Relaxed structures: ScAlO3

In ScAlO3, every Al atom was replaced by Ga, Y or In. Each began in the structure of ScAlO3, and the atoms and the lattice relaxed within its symmetry.

ScAlO3 (Cm), relaxed in LDA (CP2K):
{"group": "Cm", "cell": {"a": 11.532, "b": 2.994, "c": 6.275, "beta": 106.88}, "sites": [["Al", "2a", 0.1506, 0.5, 0.3201], ["Al", "2a", 0.3914, 0.5, 0.1907], ["O", "2a", 0.0244, 0.5, 0.7728], ["O", "2a", 0.1626, 0, 0.5234], ["O", "2a", 0.1709, 0, 0.1507], ["O", "2a", 0.3028, 0.5, 0.8916], ["O", "2a", 0.3335, 0.5, 0.4324], ["O", "2a", 0.4772, 0, 0.223], ["Sc", "2a", 0.1364, 0, 0.8294], ["Sc", "2a", 0.3503, 0, 0.6659]]}

ScGaO3 (Cm), relaxed in LDA (CP2K):
{"group": "Cm", "cell": {"a": 11.633, "b": 3.062, "c": 6.368, "beta": 106.7}, "sites": [["Ga", "2a", 0.1496, 0.5, 0.3198], ["Ga", "2a", 0.3816, 0.5, 0.1852], ["O", "2a", 0.0253, 0.5, 0.7843], ["O", "2a", 0.161, 0, 0.5252], ["O", "2a", 0.1863, 0, 0.1501], ["O", "2a", 0.2954, 0.5, 0.8761], ["O", "2a", 0.3411, 0.5, 0.4533], ["O", "2a", 0.475, 0, 0.2088], ["Sc", "2a", 0.1334, 0, 0.8256], ["Sc", "2a", 0.3513, 0, 0.6714]]}

ScYO3 (Cm), relaxed in r2SCAN (our DFT code):
{"group": "Cm", "cell": {"a": 12.421, "b": 3.3, "c": 6.956, "beta": 108.01}, "sites": [["O", "2a", 0.0328, 0.5, 0.7902], ["O", "2a", 0.1627, 0, 0.539], ["O", "2a", 0.2082, 0, 0.1356], ["O", "2a", 0.2893, 0.5, 0.8454], ["O", "2a", 0.3443, 0.5, 0.4947], ["O", "2a", 0.4688, 0, 0.1923], ["Sc", "2a", 0.1333, 0, 0.8148], ["Sc", "2a", 0.3541, 0, 0.6845], ["Y", "2a", 0.1465, 0.5, 0.3267], ["Y", "2a", 0.3599, 0.5, 0.1768]]}

ScYO3 (Cm), relaxed in PBEsol (our DFT code):
{"group": "Cm", "cell": {"a": 12.414, "b": 3.284, "c": 6.893, "beta": 108.95}, "sites": [["O", "2a", 0.0334, 0.5, 0.7915], ["O", "2a", 0.1617, 0, 0.5354], ["O", "2a", 0.2099, 0, 0.1367], ["O", "2a", 0.2873, 0.5, 0.846], ["O", "2a", 0.3445, 0.5, 0.4986], ["O", "2a", 0.4679, 0, 0.1861], ["Sc", "2a", 0.1336, 0, 0.8131], ["Sc", "2a", 0.3543, 0, 0.6897], ["Y", "2a", 0.1467, 0.5, 0.3223], ["Y", "2a", 0.3608, 0.5, 0.1807]]}

ScInO3 (Cm), relaxed in r2SCAN (our DFT code):
{"group": "Cm", "cell": {"a": 12.0, "b": 3.217, "c": 6.824, "beta": 106.95}, "sites": [["In", "2a", 0.1477, 0.5, 0.3285], ["In", "2a", 0.3616, 0.5, 0.1783], ["O", "2a", 0.0303, 0.5, 0.791], ["O", "2a", 0.1605, 0, 0.536], ["O", "2a", 0.2069, 0, 0.1415], ["O", "2a", 0.2893, 0.5, 0.8507], ["O", "2a", 0.3447, 0.5, 0.4828], ["O", "2a", 0.471, 0, 0.191], ["Sc", "2a", 0.1337, 0, 0.8187], ["Sc", "2a", 0.3543, 0, 0.6815]]}

ScInO3 (Cm), relaxed in PBEsol (our DFT code):
{"group": "Cm", "cell": {"a": 11.991, "b": 3.21, "c": 6.799, "beta": 107.24}, "sites": [["In", "2a", 0.1478, 0.5, 0.328], ["In", "2a", 0.3617, 0.5, 0.18], ["O", "2a", 0.0305, 0.5, 0.7905], ["O", "2a", 0.1606, 0, 0.5363], ["O", "2a", 0.2072, 0, 0.1412], ["O", "2a", 0.2881, 0.5, 0.8499], ["O", "2a", 0.3455, 0.5, 0.4859], ["O", "2a", 0.4708, 0, 0.1851], ["Sc", "2a", 0.1332, 0, 0.8179], ["Sc", "2a", 0.3545, 0, 0.685]]}

ScInO3 (Cm), relaxed in LDA (CP2K):
{"group": "Cm", "cell": {"a": 11.974, "b": 3.192, "c": 6.717, "beta": 108.41}, "sites": [["In", "2a", 0.1476, 0.5, 0.3233], ["In", "2a", 0.3625, 0.5, 0.1861], ["O", "2a", 0.0313, 0.5, 0.7905], ["O", "2a", 0.1602, 0, 0.5335], ["O", "2a", 0.2084, 0, 0.1414], ["O", "2a", 0.286, 0.5, 0.8503], ["O", "2a", 0.3464, 0.5, 0.4923], ["O", "2a", 0.4691, 0, 0.1734], ["Sc", "2a", 0.1331, 0, 0.8148], ["Sc", "2a", 0.3553, 0, 0.6944]]}

ScGaO3 (Cm), held on the lattice of ScAlO3, relaxed in r2SCAN (our DFT code):
{"group": "Cm", "cell": {"a": 11.735, "b": 3.029, "c": 6.323, "beta": 107.01}, "sites": [["Ga", "2a", 0.149, 0.5, 0.317], ["Ga", "2a", 0.3834, 0.5, 0.1876], ["O", "2a", 0.024, 0.5, 0.784], ["O", "2a", 0.1606, 0, 0.5232], ["O", "2a", 0.1852, 0, 0.1501], ["O", "2a", 0.2963, 0.5, 0.8798], ["O", "2a", 0.3411, 0.5, 0.4507], ["O", "2a", 0.4761, 0, 0.2099], ["Sc", "2a", 0.1332, 0, 0.8243], ["Sc", "2a", 0.351, 0, 0.6734]]}

ScGaO3 (Cm), held on the lattice of ScAlO3, relaxed in PBEsol (our DFT code):
{"group": "Cm", "cell": {"a": 11.646, "b": 3.025, "c": 6.328, "beta": 106.89}, "sites": [["Ga", "2a", 0.1488, 0.5, 0.3176], ["Ga", "2a", 0.38, 0.5, 0.1856], ["O", "2a", 0.0248, 0.5, 0.7889], ["O", "2a", 0.1589, 0, 0.522], ["O", "2a", 0.1906, 0, 0.1512], ["O", "2a", 0.2941, 0.5, 0.8754], ["O", "2a", 0.343, 0.5, 0.4554], ["O", "2a", 0.4749, 0, 0.205], ["Sc", "2a", 0.1335, 0, 0.8244], ["Sc", "2a", 0.3513, 0, 0.6744]]}

ScGaO3 (Cm), held on the lattice of ScAlO3, relaxed in LDA (CP2K):
{"group": "Cm", "cell": {"a": 11.531, "b": 2.994, "c": 6.275, "beta": 106.88}, "sites": [["Ga", "2a", 0.1484, 0.5, 0.3167], ["Ga", "2a", 0.3778, 0.5, 0.1852], ["O", "2a", 0.0252, 0.5, 0.7932], ["O", "2a", 0.1579, 0, 0.5204], ["O", "2a", 0.1949, 0, 0.1516], ["O", "2a", 0.2921, 0.5, 0.8726], ["O", "2a", 0.3441, 0.5, 0.459], ["O", "2a", 0.4743, 0, 0.2008], ["Sc", "2a", 0.1338, 0, 0.8235], ["Sc", "2a", 0.3516, 0, 0.677]]}
